Relaxed structures: Mg7ZnO8

In Mg7ZnO8, one O atom in 16 (site 3 of 4) was replaced by N or F. All runs used one cell of 32 atoms, in which the atoms and the lattice relaxed.

N substituting for O (site 3 of 4) in Mg7ZnO8 (Cmmm), 1 in 16, spin-polarized, relaxed in LDA (VASP):
32
Lattice="-2.9552 5.9204 0 5.9106 0.0001 -4.1824 -5.9106 -0.0001 -4.1824" pbc="T T T"
Mg -2.955 0.004 -6.27
O -1.489 1.489 -6.284
O 1.491 1.49 -6.268
Mg 0 2.939 -6.274
Mg -2.955 2.982 -6.294
O -4.459 4.432 -6.288
O -1.453 4.432 -6.283
Zn -2.956 5.911 -6.268
O 0.002 0.029 -4.182
O 2.953 0.007 -4.182
Mg -4.436 1.465 -4.182
Mg -1.478 1.476 -4.182
Mg 1.479 1.485 -4.182
Mg 4.434 1.474 -4.182
O -5.928 2.944 -4.182
N -2.955 2.964 -4.182
O 0.017 2.959 -4.182
O 2.956 2.971 -4.182
Mg -7.384 4.439 -4.182
Mg -4.439 4.444 -4.182
Mg 1.473 4.448 -4.182
Mg -1.47 4.454 -4.182
O -5.91 5.894 -4.182
O 2.956 5.916 -4.182
Mg -2.955 0.004 -2.095
O -1.489 1.489 -2.081
O 1.491 1.49 -2.097
Mg 0 2.939 -2.091
Mg -2.955 2.982 -2.07
O -4.459 4.432 -2.077
O -1.453 4.432 -2.082
Zn -2.956 5.911 -2.097

F substituting for O (site 3 of 4) in Mg7ZnO8 (Cmmm), 1 in 16, relaxed in LDA (VASP):
32
Lattice="-2.9832 5.9672 0 5.9726 0.0031 -4.1949 -5.9726 -0.0031 -4.1949" pbc="T T T"
Mg -2.985 3.024 -6.376
Mg -2.986 0.019 -6.287
O -1.554 1.548 -6.262
O 1.558 1.55 -6.316
Mg 0.002 2.944 -6.292
O -4.519 4.427 -6.269
O -1.451 4.43 -6.276
Zn -2.983 5.947 -6.291
O -3 0.026 -4.195
O 3.001 0.02 -4.195
Mg -4.561 1.411 -4.195
Mg -1.41 1.422 -4.195
Mg 1.5 1.496 -4.195
Mg 4.48 1.487 -4.195
O -5.959 2.956 -4.195
F -2.985 3.027 -4.195
O -0.011 2.961 -4.195
O 2.988 3.009 -4.195
Mg -7.461 4.467 -4.195
Mg -4.557 4.522 -4.195
Mg -1.408 4.539 -4.195
Mg 1.487 4.485 -4.195
O -2.966 5.92 -4.195
O 2.969 5.948 -4.195
Mg -2.986 0.019 -2.102
O -1.554 1.548 -2.128
O 1.558 1.55 -2.074
Mg 0.002 2.944 -2.098
O -4.519 4.427 -2.121
O -1.451 4.43 -2.114
Zn -2.983 5.947 -2.099
Mg -2.985 3.024 -2.013
